Relaxed structures: TaNbO5

A uniaxial stress strained TaNbO5 along [010]. Positive strain is tensile. Indices refer to the conventional cell of the ordered crystal (C2/m). The atoms and the rest of the lattice relaxed, so that the only stress is the imposed one.

TaNbO5 (C2/m), unstable to distortion according to a learned potential, relaxed in PBE (VASP):
{"group": "C2/m", "cell": {"a": 13.705, "b": 7.771, "c": 3.861, "beta": 106.23}, "sites": [["Nb", "4i", 0.1045, 0, 0.3551], ["O", "4i", 0.065, 0.5, 0.8144], ["O", "4i", 0.0655, 0, 0.8149], ["O", "4i", 0.2499, 0.5, 0.4995], ["O", "8j", 0.1016, 0.2491, 0.3496], ["Ta", "4i", 0.1048, 0.5, 0.3543]]}

TaNbO5 (C2/m), -2% uniaxial strain along [010], relaxed in PBE (VASP):
{"group": "C2/m", "cell": {"a": 13.524, "b": 7.615, "c": 3.892, "beta": 103.33}, "sites": [["Nb", "4i", 0.1053, 0, 0.3614], ["O", "4i", 0.0643, 0.5, 0.7968], ["O", "4i", 0.0651, 0, 0.7982], ["O", "4i", 0.2493, 0.5, 0.4914], ["O", "8j", 0.1025, 0.2485, 0.2948], ["Ta", "4i", 0.1042, 0.5, 0.3436]]}

TaNbO5 (C2/m), -1% uniaxial strain along [010], relaxed in PBE (VASP):
{"group": "C2/m", "cell": {"a": 13.598, "b": 7.693, "c": 3.875, "beta": 104.58}, "sites": [["Nb", "4i", 0.1049, 0, 0.3614], ["O", "4i", 0.0649, 0.5, 0.8043], ["O", "4i", 0.0655, 0, 0.8056], ["O", "4i", 0.2496, 0.5, 0.4933], ["O", "8j", 0.1014, 0.2488, 0.3176], ["Ta", "4i", 0.1044, 0.5, 0.3477]]}

TaNbO5 (C2/m), +1% uniaxial strain along [010], relaxed in PBE (VASP):
{"group": "C2/m", "cell": {"a": 13.709, "b": 7.848, "c": 3.856, "beta": 106.33}, "sites": [["Nb", "4i", 0.1046, 0, 0.3546], ["O", "4i", 0.0648, 0.5, 0.8148], ["O", "4i", 0.0653, 0, 0.8153], ["O", "4i", 0.2499, 0.5, 0.4999], ["O", "8j", 0.1024, 0.2492, 0.3523], ["Ta", "4i", 0.1049, 0.5, 0.3548]]}

TaNbO5 (C2/m), +2% uniaxial strain along [010], relaxed in PBE (VASP):
{"group": "C2/m", "cell": {"a": 13.705, "b": 7.926, "c": 3.852, "beta": 106.31}, "sites": [["Nb", "4i", 0.1047, 0, 0.3547], ["O", "4i", 0.0647, 0.5, 0.8146], ["O", "4i", 0.0652, 0, 0.8152], ["O", "4i", 0.25, 0.5, 0.4999], ["O", "8j", 0.103, 0.2493, 0.3528], ["Ta", "4i", 0.1049, 0.5, 0.3548]]}

TaNbO5 (C2/m), +2% uniaxial strain along [010], other dimensions held, relaxed in PBE (VASP):
{"group": "C2/m", "cell": {"a": 13.701, "b": 7.926, "c": 3.861, "beta": 106.18}, "sites": [["Nb", "4i", 0.1047, 0, 0.3542], ["O", "4i", 0.0648, 0.5, 0.814], ["O", "4i", 0.0654, 0, 0.8146], ["O", "4i", 0.25, 0.5, 0.4997], ["O", "8j", 0.1028, 0.2493, 0.3512], ["Ta", "4i", 0.1048, 0.5, 0.354]]}
